Crystal record: Y6InAlN8 (C2/m)

Y6InAlN8 was modelled from Y6ScAlN8 (C2/m; itself made from Y3ScN4 by substitution) by replacing Sc by In.

The DFT code relaxed the cell in PBEsol, with the DFT code's soft PAW datasets, plane waves to 420 eV, Gaussian smearing of 0.02 eV. That geometry also served for the hybrid B3LYP+D3(BJ). A copy was also relaxed with the machine-learned potential PET-MAD-S 1.6+D3(BJ).

Computing times, on virtual CPUs of a shared Intel Xeon (Granite Rapids) server
Method | k-points | One run
PBEsol | 7×4×7 | 2.6 min on 1 CPU
r2SCAN | 7×4×7 | 96 s on 1 CPU
B3LYP+D3(BJ) | 4×2×4 | 5.1 min on 2 CPUs
PET-MAD-S 1.6+D3(BJ) | n/a | under 1 s on 1 CPU
One run is the wall time to compute the 16-atom cell from scratch, at fixed geometry with those k-points, plus any analysis of its bands, orbitals and charges, which differs between methods.

Property | PBEsol | B3LYP+D3(BJ) | PET-MAD-S 1.6+D3(BJ)
Band gap (eV) | 0.64 | 2.17 | n/a
Formation energy (eV/atom) | −1.449 | n/a | −1.677
Volume per atom (Å³) | 13.34 | n/a | 13.43
Bulk modulus (GPa) | 176 | n/a | 164
Harmonic-mean hole mass (m_e) | 0.68 | n/a | n/a
Shear modulus (GPa) | 101 | n/a | 100

In PBEsol the gap is indirect; the valence edge is mainly N p; the conduction edge is mainly Y d.

At 0 K, PBEsol finds it unstable, with imaginary vibration at the zone centre (down to 31i cm⁻¹).

data_Y6InAlN8
_symmetry_space_group_name_H-M 'C2/m'
_symmetry_Int_Tables_number 12
_cell_length_a 21.675
_cell_length_b 3.383
_cell_length_c 5.842
_cell_angle_alpha 90
_cell_angle_beta 94.86
_cell_angle_gamma 90
loop_
_atom_site_label
_atom_site_fract_x
_atom_site_fract_y
_atom_site_fract_z
N1 0.5551 0 0.1739
N2 0.1855 0 0.0665
N3 0.0563 0 0.7065
N4 0.3165 0 0.4408
Al1 0 0 0
In1 0 0.5 0.5
Y1 0.3809 0 0.1239
Y2 0.25 0 0.7499
Y3 0.1186 0 0.3732